Relaxed structures: NbSiC2

Biaxial strain was applied to NbSiC2 in the (0001) plane. Positive strain is tensile. Indices refer to the conventional cell of the ordered crystal (P3m1). The atoms and the rest of the lattice relaxed, so that the only stress is the imposed one.

NbSiC2 (P3m1), -0.8% biaxial strain in the (0001) plane, relaxed in PBE (VASP):
{"group": "P3m1", "cell": {"a": 3.192, "c": 11.072}, "sites": [["C", "1a", 0, 0, 0.7479], ["C", "1b", "1/3", "2/3", 0.2482], ["C", "1c", "2/3", "1/3", 0.5223], ["C", "1c", "2/3", "1/3", 0.9731], ["Nb", "1b", "1/3", "2/3", 0.0597], ["Nb", "1c", "2/3", "1/3", 0.3246], ["Si", "1a", 0, 0, 0.5721], ["Si", "1c", "2/3", "1/3", 0.8001]]}

NbSiC2 (P3m1), -1.6% biaxial strain in the (0001) plane, relaxed in PBE (VASP):
{"group": "P3m1", "cell": {"a": 3.166, "c": 11.13}, "sites": [["C", "1a", 0, 0, 0.7476], ["C", "1b", "1/3", "2/3", 0.2471], ["C", "1c", "2/3", "1/3", 0.5226], ["C", "1c", "2/3", "1/3", 0.9718], ["Nb", "1b", "1/3", "2/3", 0.0599], ["Nb", "1c", "2/3", "1/3", 0.326], ["Si", "1a", 0, 0, 0.5728], ["Si", "1c", "2/3", "1/3", 0.8001]]}

NbSiC2 (P3m1), -2.4% biaxial strain in the (0001) plane, relaxed in PBE (VASP):
{"group": "P3m1", "cell": {"a": 3.141, "c": 11.186}, "sites": [["C", "1a", 0, 0, 0.7474], ["C", "1b", "1/3", "2/3", 0.246], ["C", "1c", "2/3", "1/3", 0.5229], ["C", "1c", "2/3", "1/3", 0.9706], ["Nb", "1b", "1/3", "2/3", 0.0602], ["Nb", "1c", "2/3", "1/3", 0.3273], ["Si", "1a", 0, 0, 0.5736], ["Si", "1c", "2/3", "1/3", 0.8001]]}

NbSiC2 (P3m1), -2.4% biaxial strain in the (0001) plane, other dimensions held, relaxed in PBE (VASP):
{"group": "P3m1", "cell": {"a": 3.141, "c": 11.015}, "sites": [["C", "1a", 0, 0, 0.7475], ["C", "1b", "1/3", "2/3", 0.2468], ["C", "1c", "2/3", "1/3", 0.5233], ["C", "1c", "2/3", "1/3", 0.9711], ["Nb", "1b", "1/3", "2/3", 0.0599], ["Nb", "1c", "2/3", "1/3", 0.3269], ["Si", "1a", 0, 0, 0.5729], ["Si", "1c", "2/3", "1/3", 0.7996]]}
